Relaxed structures: Pt2AsN3

In Pt2AsN3, every As atom was replaced by P, Sb or Bi. Each began in the structure of Pt2AsN3, and the atoms and the lattice relaxed within its symmetry.

Pt2AsN3 (P21), relaxed in r2SCAN (VASP):
{"group": "P2_1", "cell": {"a": 5.125, "b": 5.083, "c": 5.885, "beta": 94.14}, "sites": [["As", "2a", 0.3978, 0.5843, 0.3466], ["N", "2a", 0.0508, 0.0946, 0.2397], ["N", "2a", 0.1119, 0.4149, 0.765], ["N", "2a", 0.4209, 0.9032, 0.8664], ["Pt", "2a", 0.0392, 0.9914, 0.7589], ["Pt", "2a", 0.4914, 0.0116, 0.232]]}

Pt2AsN3 (P21), relaxed in PBEsol (VASP):
{"group": "P2_1", "cell": {"a": 5.048, "b": 5.034, "c": 5.877, "beta": 92.91}, "sites": [["As", "2a", 0.3989, 0.5837, 0.352], ["N", "2a", 0.056, 0.0955, 0.2396], ["N", "2a", 0.1115, 0.4122, 0.7674], ["N", "2a", 0.4187, 0.9034, 0.8723], ["Pt", "2a", 0.0392, 0.9919, 0.7591], ["Pt", "2a", 0.4893, 0.0133, 0.229]]}

Pt2PN3 (P21), relaxed in PBEsol (VASP):
{"group": "P2_1", "cell": {"a": 5.058, "b": 5.056, "c": 5.07, "beta": 91.39}, "sites": [["N", "2a", 0.0793, 0.4169, 0.6741], ["N", "2a", 0.08, 0.0804, 0.1675], ["N", "2a", 0.3987, 0.5964, 0.1463], ["P", "2a", 0.411, 0.9117, 0.6607], ["Pt", "2a", 0.0068, 0.5014, 0.2473], ["Pt", "2a", 0.4995, 0.9932, 0.2401]]}

Pt2SbN3 (P21), relaxed in PBEsol (VASP):
{"group": "P2_1", "cell": {"a": 5.85, "b": 4.986, "c": 6.051, "beta": 99.21}, "sites": [["N", "2a", 0.0187, 0.5963, 0.7769], ["N", "2a", 0.1477, 0.4089, 0.7731], ["N", "2a", 0.4218, 0.91, 0.8748], ["Pt", "2a", 0.0809, 0.9897, 0.7774], ["Pt", "2a", 0.4982, 0.5194, 0.7835], ["Sb", "2a", 0.3625, 0.5757, 0.3445]]}

Pt2BiN3 (P21), relaxed in PBEsol (VASP):
{"group": "P2_1", "cell": {"a": 4.842, "b": 5.843, "c": 6.407, "beta": 90.56}, "sites": [["Bi", "2a", 0.3803, 0.3828, 0.1195], ["N", "2a", 0.0566, 0.8953, 0.2986], ["N", "2a", 0.1112, 0.5438, 0.6672], ["N", "2a", 0.442, 0.1273, 0.6133], ["Pt", "2a", 0.0898, 0.0774, 0.7651], ["Pt", "2a", 0.4788, 0.9734, 0.316]]}

Pt2SbN3 (P21), held on the lattice of Pt2AsN3, relaxed in r2SCAN (VASP):
{"group": "P2_1", "cell": {"a": 5.12, "b": 5.083, "c": 5.886, "beta": 93.97}, "sites": [["N", "2a", 0.0362, 0.0969, 0.2295], ["N", "2a", 0.1257, 0.4159, 0.7765], ["N", "2a", 0.4264, 0.8983, 0.8855], ["Pt", "2a", 0.0598, 0.9874, 0.7661], ["Pt", "2a", 0.484, 0.0188, 0.2178], ["Sb", "2a", 0.3885, 0.5827, 0.3614]]}

Pt2SbN3 (P21), held on the lattice of Pt2AsN3, relaxed in PBEsol (VASP):
{"group": "P2_1", "cell": {"a": 5.047, "b": 5.033, "c": 5.877, "beta": 92.88}, "sites": [["N", "2a", 0.0417, 0.0975, 0.2289], ["N", "2a", 0.1249, 0.4128, 0.7775], ["N", "2a", 0.4242, 0.8985, 0.8891], ["Pt", "2a", 0.0597, 0.9888, 0.7662], ["Pt", "2a", 0.4807, 0.0205, 0.2158], ["Sb", "2a", 0.3892, 0.5818, 0.3665]]}
